Relaxed structures: Rb2GeF6

In Rb2GeF6, a fraction x of the Rb atoms was replaced by Cs. Every composition used one cell of 9 atoms with 2 of these sites, and the atoms and the lattice relaxed.

Rb2GeF6 (Fm-3m), relaxed in PBE (VASP):
{"group": "Fm-3m", "cell": {"a": 8.736}, "sites": [["F", "24e", 0, 0, 0.2104], ["Ge", "4a", 0, 0, 0], ["Rb", "8c", 0.25, 0.25, 0.25]]}
